Relaxed structures from a DFT study of interstitial N in Ga2O3 (R-3c)

They can include metastable forms and reference structures, such as a clean host or a free molecule. Learned potentials proposed many of the starting structures, and made any amorphous part.

A periodic cell (Ga76NO114, charge +1, atomic moments summing to 1.6 μB), relaxed in r2SCAN:
191
Lattice="7.4783 10.0743 4.4812 12.4638 -1.4392 -4.4812 -4.9855 11.5135 -4.4812" pbc="T T T"
O 8.237 8.496 -7.838
O 5.748 10.202 -7.842
O 8.478 11.462 -7.821
Ga 7.47 10.04 -6.99
Ga 7.471 7.184 -6.426
Ga 4.978 11.503 -6.405
Ga 9.973 11.502 -6.42
O 9.164 4.465 -5.638
O 6.481 5.757 -5.602
O 11.493 5.803 -5.564
O 4.222 7.064 -5.596
O 9.213 7.061 -5.602
O 1.732 8.763 -5.594
O 6.718 8.753 -5.596
O 11.704 8.775 -5.604
O 4.002 10.068 -5.594
O 8.988 10.065 -5.594
O 1.737 11.382 -5.598
O 6.722 11.368 -5.589
O 11.701 11.387 -5.61
O 4.226 13.084 -5.594
O 9.202 13.08 -5.619
O 6.498 14.38 -5.597
O 11.473 14.394 -5.608
O 9.216 15.7 -5.594
N 11.168 2.671 -5.255
Ga 7.448 4.32 -4.767
Ga -0.004 8.633 -4.778
Ga 4.981 8.627 -4.769
Ga 9.971 8.631 -4.773
Ga 7.479 12.937 -4.765
Ga 2.488 12.955 -4.777
Ga 12.45 12.955 -4.787
Ga 9.98 17.278 -4.767
Ga 12.613 4.576 -4.627
Ga 4.977 5.759 -4.182
Ga 9.961 5.771 -4.184
Ga -2.493 10.078 -4.185
Ga 2.49 10.077 -4.183
Ga 7.48 10.063 -4.177
Ga 12.448 10.068 -4.198
Ga 4.982 14.386 -4.185
Ga 9.968 14.393 -4.185
Ga 12.461 18.714 -4.176
Ga 12.505 1.361 -4.068
O 8.458 -0.001 -3.359
O 8.249 3.004 -3.376
O 13.208 3.028 -3.387
O 5.964 4.318 -3.36
O 3.244 5.628 -3.354
O 8.233 5.621 -3.365
O 5.742 7.323 -3.359
O 10.734 7.328 -3.35
O -1.513 8.634 -3.359
O 3.474 8.639 -3.356
O 8.457 8.624 -3.361
O 13.447 8.646 -3.359
O 0.753 9.943 -3.361
O 5.744 9.944 -3.354
O 10.72 9.94 -3.364
O -1.732 11.645 -3.367
O 3.246 11.646 -3.358
O 8.231 11.637 -3.361
O 13.175 11.64 -3.372
O 5.965 12.948 -3.358
O 0.975 12.956 -3.369
O 10.939 12.953 -3.366
O -1.756 14.266 -3.375
O 3.246 14.262 -3.363
O 8.232 14.258 -3.363
O 13.199 14.265 -3.37
O 5.743 15.954 -3.361
O 10.722 15.964 -3.362
O 15.698 15.955 -3.372
O 8.459 17.27 -3.357
O 13.441 17.272 -3.36
O 10.727 18.582 -3.351
O 10.735 1.273 -3.298
O 10.985 4.36 -3.34
O 13.32 5.691 -3.279
O 0.747 7.31 -3.346
Ga 2.482 15.832 -2.554
Ga 4.981 2.881 -2.535
Ga 9.975 2.886 -2.527
Ga 14.958 2.888 -2.534
Ga -2.504 7.207 -2.546
Ga 2.499 7.205 -2.532
Ga 7.478 7.188 -2.534
Ga 12.466 7.235 -2.501
Ga 0.001 11.518 -2.541
Ga 4.984 11.511 -2.534
Ga 9.969 11.507 -2.545
Ga 14.864 11.456 -2.54
Ga 7.481 15.831 -2.534
Ga 12.454 15.835 -2.536
Ga 9.97 20.15 -2.53
Ga 17.161 12.946 -2.079
Ga 0.006 8.657 -1.956
Ga 7.485 12.944 -1.954
Ga 2.484 12.959 -1.954
Ga 12.445 12.963 -1.952
Ga 4.982 17.275 -1.95
Ga 4.987 -0.005 -1.937
Ga 2.495 4.327 -1.945
Ga 7.483 4.312 -1.946
Ga 12.456 4.321 -1.872
Ga 4.999 8.645 -1.946
Ga 9.965 8.63 -1.947
Ga 14.964 8.628 -1.936
Ga -0.005 17.276 -1.946
Ga 9.967 17.272 -1.941
O -0.371 4.65 -1.476
O 4.228 1.57 -1.123
O 1.46 2.896 -1.121
O 6.497 2.879 -1.125
O 4.227 4.187 -1.121
O 9.223 4.186 -1.126
O 1.815 5.932 -1.091
O 6.731 5.881 -1.122
O 11.71 5.895 -1.103
O 16.696 5.895 -1.117
O 4.041 7.211 -1.112
O 8.99 7.191 -1.119
O 13.982 7.21 -1.095
O 1.746 8.52 -1.114
O 6.729 8.503 -1.12
O 11.698 8.501 -1.109
O 16.701 8.511 -1.113
O 4.237 10.213 -1.117
O 9.219 10.197 -1.129
O 14.169 10.184 -1.121
O 1.507 11.524 -1.125
O 6.503 11.521 -1.102
O 11.484 11.509 -1.123
O 16.385 11.463 -1.14
O 4.231 12.827 -1.123
O 9.22 12.814 -1.13
O 14.18 12.821 -1.126
O 1.715 14.53 -1.142
O 6.726 14.516 -1.125
O 11.699 14.524 -1.121
O 3.987 15.837 -1.137
O 8.983 15.834 -1.125
O 6.715 17.136 -1.115
O 1.73 17.15 -1.128
O 4.227 18.844 -1.119
O 6.491 20.149 -1.116
Ga 4.982 14.407 -0.362
Ga 2.501 1.442 -0.306
Ga 5.001 5.749 -0.299
Ga 9.968 5.758 -0.287
Ga 2.492 10.094 -0.298
Ga 7.486 10.061 -0.304
Ga 12.454 10.064 -0.283
Ga 17.443 10.078 -0.289
Ga 9.968 14.391 -0.308
Ga 2.493 18.715 -0.291
Ga 4.976 2.879 0.295
Ga 2.595 7.242 0.303
Ga 7.48 7.192 0.296
Ga 12.468 7.197 0.316
Ga 4.979 11.522 0.294
Ga 10.003 11.504 0.268
Ga 14.94 11.507 0.298
Ga 2.454 15.849 0.262
Ga 7.463 15.829 0.29
O 5.737 4.449 1.11
O 3.489 5.761 1.13
O 8.459 5.753 1.116
O 5.748 7.072 1.125
O 10.727 7.063 1.129
O 3.282 8.799 1.132
O 8.231 8.758 1.125
O 13.218 8.764 1.135
O 5.98 10.097 1.133
O 10.955 10.067 1.123
O 8.272 11.335 1.098
O 3.241 11.383 1.112
O 13.215 11.382 1.125
O 10.724 13.076 1.126
O 3.373 14.344 1.052
O 8.481 14.365 1.061
O 5.681 15.696 1.092
O 5.741 13.104 1.153
Ga 7.532 12.872 1.825
Ga 9.966 8.634 1.945
Ga 5.011 8.647 1.954
Ga 7.478 10.068 2.543
O 6.501 8.644 3.369
O 9.21 9.954 3.362
O 6.734 11.697 3.359

A periodic cell (Ga76NO114, charge +3), relaxed in r2SCAN:
191
Lattice="7.4783 10.0743 4.4812 12.4638 -1.4392 -4.4812 -4.9855 11.5135 -4.4812" pbc="T T T"
O 8.236 8.524 -7.832
O 5.744 10.219 -7.836
O 8.441 11.565 -7.835
Ga 7.486 10.094 -7.006
Ga 7.474 7.218 -6.419
Ga 4.983 11.482 -6.41
Ga 9.97 11.54 -6.422
O 11.467 5.846 -5.659
O 9.263 4.451 -5.57
O 6.525 5.759 -5.594
O 4.246 7.065 -5.587
O 9.223 7.094 -5.61
O 1.722 8.741 -5.569
O 6.726 8.776 -5.589
O 11.69 8.799 -5.599
O 3.994 10.059 -5.59
O 8.986 10.106 -5.595
O 1.73 11.376 -5.589
O 6.715 11.379 -5.588
O 11.704 11.406 -5.596
O 4.24 13.057 -5.569
O 9.199 13.131 -5.627
O 11.506 14.413 -5.567
O 6.48 14.338 -5.527
O 9.274 15.711 -5.525
Ga 7.506 4.321 -4.77
Ga 4.994 8.63 -4.764
Ga -0.025 8.667 -4.787
Ga 9.961 8.67 -4.77
Ga 2.485 12.944 -4.765
Ga 12.482 12.951 -4.763
Ga 7.497 12.894 -4.728
Ga 10.018 17.314 -4.727
Ga 12.425 1.423 -4.247
Ga 5.026 5.752 -4.189
Ga 9.982 5.803 -4.249
Ga -2.502 10.11 -4.189
Ga 2.496 10.076 -4.178
Ga 7.474 10.059 -4.173
Ga 12.463 10.07 -4.183
Ga 12.482 18.713 -4.174
Ga 4.975 14.365 -4.115
Ga 10.006 14.395 -4.112
N 12.467 4.317 -3.847
O 10.743 1.339 -3.358
O 8.288 3.005 -3.357
O 6.008 4.313 -3.359
O 3.278 5.6 -3.391
O 8.292 5.619 -3.356
O 10.749 7.3 -3.357
O 3.478 8.637 -3.354
O 8.474 8.629 -3.354
O 13.419 8.596 -3.357
O -1.499 8.669 -3.392
O 0.754 9.944 -3.352
O 3.241 11.642 -3.353
O 13.22 11.635 -3.354
O -1.749 11.679 -3.358
O 0.976 12.963 -3.355
O -1.756 14.307 -3.355
O 8.237 14.272 -3.366
O 13.231 14.257 -3.352
O 5.753 15.957 -3.366
O 15.714 15.965 -3.355
O 8.453 17.266 -3.365
O 8.47 0.004 -3.344
O 13.048 3.152 -3.261
O 11.167 4.398 -3.26
O 13.188 5.407 -3.26
O 0.742 7.233 -3.266
O 5.76 7.32 -3.35
O 5.742 9.937 -3.348
O 10.731 9.935 -3.345
O 8.247 11.64 -3.348
O 5.975 12.936 -3.324
O 10.957 12.945 -3.347
O 3.244 14.266 -3.347
O 10.743 15.975 -3.322
O 13.456 17.275 -3.349
O 10.728 18.589 -3.347
Ga 2.554 7.18 -2.58
Ga -2.506 7.253 -2.58
Ga 9.957 2.8 -2.451
Ga 5.027 2.879 -2.532
Ga 7.495 7.18 -2.529
Ga -0.014 11.547 -2.533
Ga 4.975 11.497 -2.525
Ga 9.988 11.509 -2.517
Ga 14.941 11.486 -2.528
Ga 2.489 15.824 -2.517
Ga 7.482 15.83 -2.537
Ga 12.488 15.831 -2.523
Ga 9.971 20.159 -2.514
Ga 15.037 2.902 -2.448
Ga 12.408 7.253 -2.449
Ga 2.572 4.26 -1.958
Ga 0.015 8.729 -1.961
Ga 17.365 12.918 -1.959
Ga 4.98 0.021 -1.932
Ga 7.507 4.31 -1.946
Ga 5.009 8.634 -1.934
Ga 14.939 8.622 -1.943
Ga 9.948 8.655 -1.927
Ga 2.48 12.937 -1.935
Ga 7.476 12.932 -1.921
Ga 12.489 12.949 -1.934
Ga 0.035 17.283 -1.929
Ga 4.976 17.285 -1.921
Ga 9.992 17.273 -1.919
Ga 0.004 5.756 -1.489
Ga 12.466 4.319 -1.373
O -0.82 4.126 -1.177
O 1.827 5.86 -1.178
O 4.223 1.594 -1.111
O 1.49 2.916 -1.088
O 6.523 2.876 -1.116
O 4.274 4.19 -1.117
O 9.27 4.182 -1.148
O 6.756 5.877 -1.115
O 16.705 5.882 -1.107
O 4.028 7.18 -1.128
O 8.992 7.207 -1.107
O 13.947 7.157 -1.147
O 1.719 8.466 -1.089
O 6.733 8.499 -1.109
O 11.684 8.514 -1.085
O 16.672 8.485 -1.113
O 4.218 10.185 -1.112
O 9.21 10.223 -1.11
O 14.189 10.189 -1.114
O 1.499 11.496 -1.113
O 6.491 11.503 -1.107
O 11.484 11.526 -1.108
O 16.453 11.48 -1.116
O 4.21 12.8 -1.12
O 9.207 12.849 -1.089
O 14.228 12.819 -1.111
O 1.752 14.52 -1.109
O 6.71 14.519 -1.122
O 11.741 14.516 -1.12
O 4.038 15.828 -1.088
O 9.001 15.817 -1.121
O 1.762 17.14 -1.11
O 6.732 17.151 -1.122
O 4.226 18.853 -1.107
O 6.49 20.177 -1.12
O 11.674 5.933 -1.044
Ga 2.48 1.46 -0.286
Ga 5.026 5.752 -0.289
Ga 17.431 10.047 -0.289
Ga 2.484 10.054 -0.287
Ga 7.471 10.072 -0.286
Ga 12.464 10.09 -0.28
Ga 4.971 14.347 -0.304
Ga 10.019 14.396 -0.303
Ga 2.498 18.723 -0.284
Ga 9.914 5.775 -0.246
Ga 2.531 7.17 0.232
Ga 7.481 15.829 0.17
Ga 4.983 2.887 0.299
Ga 7.471 7.21 0.308
Ga 4.962 11.483 0.292
Ga 9.973 11.512 0.302
Ga 14.968 11.512 0.303
Ga 2.496 15.837 0.302
Ga 12.449 7.225 0.37
O 5.737 4.453 1.136
O 3.444 5.754 1.123
O 8.455 5.752 1.134
O 5.733 7.061 1.127
O 3.217 8.725 1.126
O 8.229 8.772 1.131
O 13.229 8.772 1.137
O 5.954 10.065 1.13
O 10.956 10.084 1.129
O 3.226 11.357 1.124
O 8.236 11.382 1.126
O 13.233 11.386 1.129
O 5.707 13.074 1.09
O 10.731 13.086 1.131
O 3.479 14.392 1.13
O 10.711 7.071 1.159
O 8.39 14.452 1.216
O 5.834 15.733 1.217
Ga 7.438 12.91 1.901
Ga 4.967 8.633 1.955
Ga 9.962 8.655 1.957
Ga 7.468 10.06 2.543
O 6.49 8.634 3.372
O 9.205 9.966 3.369
O 6.701 11.635 3.353

A periodic cell (Ga76NO114, charge +5), relaxed in r2SCAN:
191
Lattice="7.4783 10.0743 4.4812 12.4638 -1.4392 -4.4812 -4.9855 11.5135 -4.4812" pbc="T T T"
O 5.735 10.21 -7.859
O 8.432 11.57 -7.855
O 8.237 8.524 -7.845
Ga 7.487 10.091 -7.028
Ga 7.469 7.223 -6.436
Ga 4.971 11.45 -6.435
Ga 9.984 11.546 -6.443
O 9.27 4.468 -5.572
O 6.536 5.761 -5.608
O 11.511 5.808 -5.611
O 4.265 7.059 -5.598
O 9.237 7.124 -5.647
O 1.7 8.703 -5.609
O 6.731 8.779 -5.608
O 11.695 8.803 -5.609
O 3.979 10.035 -5.615
O 8.984 10.128 -5.61
O 1.724 11.358 -5.6
O 6.703 11.361 -5.614
O 11.713 11.41 -5.608
O 4.239 13.027 -5.568
O 9.215 13.14 -5.644
O 6.521 14.34 -5.608
O 11.531 14.427 -5.567
O 9.25 15.747 -5.606
Ga 7.48 15.828 -4.987
Ga 7.505 4.323 -4.78
Ga 5.005 8.629 -4.78
Ga -0.03 8.698 -4.794
Ga 9.965 8.71 -4.789
Ga 2.469 12.93 -4.774
Ga 7.492 12.874 -4.804
Ga 12.502 12.944 -4.772
Ga 10.035 17.319 -4.802
Ga 12.376 1.346 -4.314
Ga 9.943 5.881 -4.312
Ga 5.035 5.752 -4.197
Ga -2.502 10.116 -4.194
Ga 2.502 10.07 -4.193
Ga 7.471 10.068 -4.19
Ga 12.471 10.074 -4.191
Ga 12.482 18.702 -4.192
Ga 4.96 14.326 -4.139
Ga 10.045 14.404 -4.14
O 8.214 14.404 -3.501
O 5.88 15.91 -3.501
O 8.354 17.181 -3.497
O 8.461 -0.002 -3.358
O 10.74 1.333 -3.369
O 8.298 3.004 -3.365
O 13.1 3.227 -3.371
O 6.009 4.311 -3.368
O 11.207 4.32 -3.367
N 12.469 4.32 -3.368
O 13.101 5.412 -3.368
O 3.268 5.592 -3.395
O 8.303 5.626 -3.373
O 5.763 7.321 -3.367
O 10.748 7.308 -3.369
O 3.477 8.629 -3.375
O 8.475 8.643 -3.377
O 13.415 8.588 -3.366
O -1.484 8.664 -3.393
O 0.763 9.916 -3.358
O 5.741 9.942 -3.369
O 10.731 9.95 -3.358
O 3.238 11.637 -3.368
O 13.226 11.64 -3.363
O -1.744 11.682 -3.368
O 8.246 11.683 -3.376
O 0.979 12.957 -3.365
O 10.961 12.958 -3.359
O -1.761 14.319 -3.365
O 3.251 14.259 -3.357
O 13.239 14.255 -3.365
O 15.725 15.965 -3.372
O 13.456 17.27 -3.367
O 10.695 18.569 -3.376
O 5.99 12.933 -3.339
O 10.739 15.99 -3.339
O 0.738 7.188 -3.24
Ga 2.565 7.178 -2.599
Ga -2.507 7.263 -2.594
Ga 5.018 2.882 -2.54
Ga 7.495 7.185 -2.546
Ga -0.007 11.537 -2.543
Ga 4.964 11.491 -2.538
Ga 9.989 11.532 -2.536
Ga 14.947 11.493 -2.539
Ga 2.503 15.816 -2.531
Ga 12.502 15.825 -2.539
Ga 9.955 20.154 -2.538
Ga 9.938 2.755 -2.421
Ga 15.083 2.914 -2.421
Ga 12.38 7.291 -2.423
Ga 7.484 15.831 -2.396
Ga 7.505 4.3 -1.961
Ga 5.018 8.637 -1.961
Ga 14.93 8.629 -1.96
Ga 4.975 0.03 -1.944
Ga 2.566 4.268 -1.934
Ga 0.014 8.718 -1.934
Ga 9.929 8.688 -1.949
Ga 2.48 12.931 -1.947
Ga 7.448 12.892 -1.939
Ga 17.374 12.918 -1.933
Ga 12.498 12.952 -1.943
Ga 0.07 17.286 -1.947
Ga 4.955 17.329 -1.94
Ga 10.043 17.274 -1.94
Ga 0.002 5.753 -1.749
O 9.269 4.164 -1.162
O 4.051 7.154 -1.168
O 13.933 7.167 -1.163
O 4.22 1.598 -1.121
O 1.472 2.911 -1.094
O 6.522 2.869 -1.126
O -0.81 4.179 -1.129
O 4.275 4.188 -1.126
O 1.774 5.843 -1.133
O 6.777 5.872 -1.128
O 11.659 5.894 -1.124
O 16.728 5.879 -1.131
O 8.986 7.229 -1.132
O 1.735 8.454 -1.094
O 6.734 8.497 -1.128
O 11.661 8.529 -1.086
O 16.657 8.468 -1.13
O 4.219 10.175 -1.127
O 14.183 10.194 -1.125
O 9.197 10.253 -1.132
O 1.5 11.491 -1.123
O 6.477 11.492 -1.116
O 11.471 11.543 -1.117
O 16.449 11.479 -1.126
O 4.213 12.792 -1.132
O 14.234 12.822 -1.121
O 9.183 12.893 -1.127
O 1.774 14.523 -1.117
O 6.718 14.507 -1.126
O 11.75 14.522 -1.132
O 4.087 15.829 -1.125
O 9.015 15.832 -1.126
O 1.792 17.139 -1.129
O 6.718 17.158 -1.127
O 4.227 18.87 -1.115
O 6.483 20.183 -1.131
Ga 2.48 1.458 -0.3
Ga 5.06 5.732 -0.305
Ga 9.903 5.79 -0.321
Ga 17.394 10.024 -0.31
Ga 2.49 10.055 -0.3
Ga 7.465 10.066 -0.299
Ga 12.46 10.11 -0.289
Ga 4.955 14.331 -0.314
Ga 10.047 14.392 -0.312
Ga 2.499 18.731 -0.295
Ga 7.485 15.833 0.143
Ga 2.622 7.167 0.165
Ga 4.983 2.88 0.292
Ga 7.482 7.211 0.29
Ga 12.424 7.251 0.341
Ga 4.959 11.479 0.286
Ga 9.968 11.513 0.289
Ga 14.962 11.518 0.293
Ga 2.501 15.841 0.292
O 5.748 4.448 1.126
O 8.492 5.732 1.107
O 3.452 5.756 1.112
O 5.746 7.054 1.105
O 10.704 7.059 1.144
O 3.22 8.713 1.106
O 8.236 8.772 1.113
O 13.218 8.769 1.123
O 5.957 10.064 1.115
O 10.955 10.091 1.116
O 3.226 11.357 1.115
O 8.233 11.388 1.106
O 13.227 11.39 1.118
O 5.708 13.088 1.086
O 10.704 13.096 1.124
O 3.504 14.411 1.125
O 8.352 14.483 1.245
O 5.883 15.752 1.248
Ga 4.973 8.63 1.933
Ga 9.963 8.667 1.945
Ga 7.433 12.902 1.884
Ga 7.469 10.05 2.522
O 6.667 11.628 3.314
O 6.49 8.633 3.353
O 9.199 9.972 3.355

A periodic cell (Ga76NO114, charge -2, atomic moments summing to 0.8 μB), relaxed in r2SCAN:
191
Lattice="7.4783 10.0743 4.4812 12.4638 -1.4392 -4.4812 -4.9855 11.5135 -4.4812" pbc="T T T"
O 8.225 8.51 -7.838
O 5.741 10.195 -7.839
O 8.46 11.5 -7.844
Ga 7.478 10.08 -7.009
Ga 7.475 7.197 -6.419
Ga 4.989 11.521 -6.426
Ga 9.964 11.533 -6.417
O 1.747 8.819 -5.677
O 9.225 4.447 -5.608
O 6.502 5.753 -5.594
O 11.465 5.82 -5.61
O 4.231 7.069 -5.599
O 9.199 7.071 -5.595
O 6.717 8.767 -5.597
O 11.709 8.775 -5.604
O 4.012 10.089 -5.601
O 8.992 10.067 -5.602
O 1.743 11.411 -5.612
O 6.729 11.387 -5.605
O 11.719 11.385 -5.605
O 4.224 13.081 -5.606
O 6.46 14.41 -5.551
O 11.504 14.37 -5.558
O 9.233 15.705 -5.588
O 9.254 13.032 -5.498
Ga -0.032 8.662 -4.915
Ga 7.493 4.316 -4.774
Ga 4.976 8.642 -4.777
Ga 9.977 8.629 -4.78
Ga 12.481 12.943 -4.758
Ga 2.502 12.966 -4.77
Ga 7.487 12.968 -4.774
Ga 9.977 17.263 -4.762
Ga 12.459 1.455 -4.168
Ga 4.988 5.747 -4.182
Ga 9.998 5.749 -4.184
Ga -2.506 10.101 -4.184
Ga 2.467 10.096 -4.2
Ga 7.476 10.073 -4.185
Ga 12.475 10.066 -4.194
Ga 5.005 14.389 -4.178
Ga 9.979 14.375 -4.188
Ga 12.472 18.7 -4.181
O 0.752 7.617 -3.589
O 8.452 -0.009 -3.371
O 10.704 1.293 -3.359
O 8.245 3.005 -3.368
O 5.986 4.312 -3.365
O 10.964 4.304 -3.38
O 3.282 5.606 -3.356
O 8.245 5.628 -3.367
O 5.744 7.324 -3.366
O 10.713 7.335 -3.352
O 3.465 8.65 -3.385
O 8.454 8.633 -3.361
O 13.45 8.634 -3.358
O -1.555 8.676 -3.37
O 5.737 9.936 -3.36
O 10.735 9.944 -3.368
O 0.747 10.06 -3.374
O 3.253 11.646 -3.356
O 13.239 11.633 -3.361
O -1.743 11.668 -3.362
O 5.967 12.924 -3.375
O 0.996 12.988 -3.35
O -1.734 14.283 -3.354
O 5.73 15.967 -3.358
O 15.724 15.959 -3.354
O 10.742 18.574 -3.36
O 13.185 5.687 -3.269
O 8.226 11.621 -3.349
O 10.987 12.94 -3.343
O 3.274 14.257 -3.35
O 8.245 14.271 -3.343
O 13.248 14.26 -3.346
O 10.734 15.95 -3.343
O 8.462 17.256 -3.337
O 13.454 17.261 -3.346
O 13.135 2.801 -3.048
Ga 14.956 2.923 -2.573
Ga 2.455 7.219 -2.604
Ga 9.972 20.146 -2.553
Ga 4.973 2.899 -2.527
Ga 9.98 2.887 -2.531
Ga -2.48 7.213 -2.538
Ga 7.48 7.19 -2.539
Ga 12.449 7.216 -2.507
Ga 4.992 11.505 -2.534
Ga 9.974 11.506 -2.548
Ga 14.972 11.505 -2.533
Ga -0.005 11.566 -2.537
Ga 2.516 15.817 -2.526
Ga 7.46 15.823 -2.453
Ga 12.465 15.818 -2.526
O 1.093 5.911 -2.195
Ga 4.996 0.037 -1.956
Ga 12.462 4.314 -1.979
Ga 0.002 8.687 -2.04
Ga 7.474 4.319 -1.946
Ga 4.977 8.609 -1.944
Ga 9.965 8.626 -1.949
Ga 14.959 8.632 -1.943
Ga 2.511 12.945 -1.934
Ga 7.489 12.949 -1.939
Ga 12.469 12.937 -1.939
Ga 17.456 12.943 -1.94
Ga 0.034 17.252 -1.874
Ga 4.98 17.269 -1.95
Ga 9.966 17.262 -1.938
Ga 2.457 4.393 -1.825
O 1.489 2.833 -1.153
O 9.261 12.77 -1.18
O 6.693 14.497 -1.191
O 6.692 17.152 -1.162
O 4.231 1.575 -1.105
O 6.518 2.874 -1.123
O -0.769 4.153 -1.102
O 4.292 4.18 -1.117
O 9.201 4.193 -1.126
O 6.72 5.889 -1.121
O 11.702 5.881 -1.09
O 16.724 5.897 -1.079
O 3.985 7.179 -1.137
O 8.99 7.185 -1.118
O 13.991 7.212 -1.08
O 1.713 8.467 -1.145
O 6.723 8.504 -1.132
O 11.706 8.503 -1.127
O 16.697 8.502 -1.125
O 4.219 10.184 -1.124
O 9.22 10.178 -1.12
O 14.204 10.201 -1.119
O 1.527 11.512 -1.103
O 6.496 11.5 -1.116
O 11.507 11.489 -1.121
O 16.467 11.505 -1.118
O 4.24 12.817 -1.109
O 14.21 12.82 -1.119
O 1.756 14.514 -1.102
O 11.715 14.508 -1.119
O 4.011 15.827 -1.103
O 8.998 15.845 -1.058
O 1.763 17.142 -1.1
O 4.229 18.846 -1.125
O 6.49 20.19 -1.144
Ga 0.054 5.788 -0.476
Ga 2.486 1.448 -0.291
N 1.92 5.461 -0.314
Ga 9.977 5.742 -0.285
Ga 4.982 5.773 -0.256
Ga 2.479 10.034 -0.306
Ga 7.482 10.063 -0.297
Ga 12.47 10.061 -0.292
Ga 17.451 10.065 -0.292
Ga 9.973 14.346 -0.27
Ga 5.043 14.4 -0.292
Ga 2.51 18.714 -0.28
Ga 4.997 2.902 0.296
Ga 7.491 7.186 0.286
Ga 12.469 7.174 0.306
Ga 4.977 11.507 0.292
Ga 9.975 11.514 0.288
Ga 14.959 11.513 0.299
Ga 2.517 15.821 0.306
Ga 2.476 7.16 0.365
Ga 7.631 15.856 0.542
O 8.385 14.114 0.847
O 5.79 4.437 1.135
O 8.464 5.752 1.127
O 5.782 7.085 1.119
O 10.725 7.087 1.113
O 3.246 8.745 1.125
O 8.235 8.746 1.12
O 13.212 8.773 1.109
O 5.956 10.061 1.117
O 10.952 10.08 1.118
O 8.235 11.321 1.112
O 3.249 11.368 1.125
O 13.224 11.396 1.127
O 5.726 13.066 1.131
O 10.738 13.065 1.124
O 3.495 14.391 1.132
O 5.789 15.711 1.128
O 3.627 5.795 1.288
Ga 4.991 8.619 1.949
Ga 9.969 8.644 1.938
Ga 7.481 12.901 1.934
Ga 7.477 10.06 2.531
O 6.508 8.629 3.369
O 9.213 9.94 3.365
O 6.714 11.619 3.36
